Ga4TeSe5 (P1)

Ga4TeSe5 was modelled from Ga2Se3 (Cc) by replacing 16.7% of the Se by Te in an ordered pattern.

Method
HSE06: hybrid DFT (our DFT code), gave the structure
r2SCAN: meta-GGA DFT (our DFT code), relaxed for itself
PET-OMat-S: machine-learned potential, relaxed for itself
DD-RSH-CAM: dielectric-dependent hybrid DFT (VASP), at the HSE06 geometry

Computing times, on virtual CPUs of a shared AMD EPYC server
Method | k-points | One run
HSE06 (our DFT code) | 3×3×3 | 2.6 min on 2 CPUs
r2SCAN (our DFT code) | 5×5×4 | 3.5 min on 1 CPU
DD-RSH-CAM (VASP) | 3×3×3 | not given
PET-OMat-S | n/a | under 1 s on 1 CPU
One run is the wall time to compute the 10-atom cell from scratch, at fixed geometry with those k-points, plus any analysis of its bands, orbitals and charges, which differs between methods. One run of DD-RSH-CAM (VASP) leaves out the run for its permittivity. Semilocal runs correct the energies, forces and stresses of HSE06 (our DFT code) for a coarse k-mesh, and a single run's time leaves them out.

Spin-orbit coupling is left out of the properties listed below, though the crystal holds Te. DD-RSH-CAM is a range-separated dielectric-dependent hybrid on PBE, with full exact exchange at short range and a share 1/ε∞ at long range. Its range is here the published mean, and isn't fitted. By the cell's electronic permittivity in r2SCAN, 1/ε∞ is 13.1%. The HSE06 k-mesh is coarse, which can put its gap about 0.05 eV off.

Structure
The crystal is triclinic (P1). Its primitive cell in fractional coordinates:
a, b, c = 6.976, 6.898, 6.735 Å; α, β, γ = 99.12°, 99.12°, 120.6°
Ga 0.9126 0.0823 0.9954
Ga 0.0762 0.9082 0.4974
Ga 0.7275 0.2207 0.4943
Ga 0.2189 0.7164 0.9931
Te 0.4578 0.3007 0.6506
Se 0.2673 0.4477 0.134
Se 0.6011 0.101 0.109
Se 0.1114 0.6 0.6071
Se 0.7612 0.9167 0.6118
Se 0.9254 0.7659 0.1121

Properties
Property | Method and value
Band gap (eV) | HSE06 gives 1.59, r2SCAN gives 1.16, DD-RSH-CAM gives 1.79
Formation energy (eV/atom) | HSE06 gives −0.641, r2SCAN gives −0.640, PET-OMat-S gives −0.528
Volume per atom (Å³) | HSE06 gives 26.43, r2SCAN gives 26.24, PET-OMat-S gives 27.24
Bulk modulus (GPa) | PET-OMat-S gives 27
Harmonic-mean electron mass (m_e) | r2SCAN gives 0.166
Harmonic-mean hole mass (m_e) | r2SCAN gives 0.35

In HSE06 the gap is direct. PBEsol in our DFT code disagrees on the band gap, giving 0.67 eV.

Stability
At 0 K, HSE06 finds no imaginary vibration at the zone centre. Its HSE06 energy of mixing from Ga2Se3 and Ga2Te3 in the Cc structure is +14 meV/atom.